Tetragonal Ru7CuAl6 from first principles

The starting structure is that of RuAl (Pm-3m), with 1/7 of the Al replaced by Cu in one ordered arrangement.

The geometry is from r2SCAN (our DFT code, 500 eV cutoff) under symmetry constraints. Values from PBEsol (our DFT code), the machine-learned potential PET-OMat-S and the hybrid HSE06 (our DFT code) follow a separate relaxation.

Computing times, on virtual CPUs of a shared AMD EPYC server
Method | k-points | One run
r2SCAN (our DFT code) | 11×11×2 | 97 s on 1 CPU
r2SCAN (VASP) | 11×11×2 | not given
PBEsol (our DFT code) | 11×11×2 | 65 s on 1 CPU
r2SCAN (our DFT code, second run) | 11×11×2 | 60 s on 1 CPU
HSE06 (our DFT code) | 10×10×2 | 64 s on 8 CPUs
HSEsol (our DFT code) | 10×10×2 | 70 s on 8 CPUs
PET-OMat-S | n/a | under 1 s on 1 CPU
One run is the wall time to compute the 14-atom cell from scratch, at fixed geometry with those k-points, plus any analysis of its bands, orbitals and charges, which differs between methods.

HSE06 tends to make a metal's bands too wide and its moments too large, so a GGA is often nearer to measurement. The density of states is a broadened average over interpolated bands, and can be 20% or more from the value at the Fermi level itself.

data_Ru7CuAl6
_symmetry_space_group_name_H-M 'P4/mmm'
_symmetry_Int_Tables_number 123
_cell_length_a 2.976
_cell_length_b 2.976
_cell_length_c 20.831
_cell_angle_alpha 90
_cell_angle_beta 90
_cell_angle_gamma 90
loop_
_atom_site_label
_atom_site_fract_x
_atom_site_fract_y
_atom_site_fract_z
Al1 0 0 0.4281
Al2 0 0 0.2849
Al3 0 0 0.1426
Cu1 0 0 0
Ru1 0.5 0.5 0.5
Ru2 0.5 0.5 0.3562
Ru3 0.5 0.5 0.2132
Ru4 0.5 0.5 0.0701

Property | r2SCAN | PBEsol | PET-OMat-S | HSE06
Formation energy (eV/atom) | −0.534 | −0.461 | −0.465 | −0.601
Bulk modulus (GPa) | n/a | 223 | 196 | n/a
Density of states within 0.4 eV of E_F (states/eV per atom) | 0.85 | 0.89 | n/a | 0.69
Shear modulus (GPa) | n/a | 112 | 91 | n/a

At 0 K, PBEsol finds no imaginary vibration at the zone centre, though PET-OMat-S finds it unstable, with imaginary vibration in a supercell of 56 atoms (down to 60i cm⁻¹).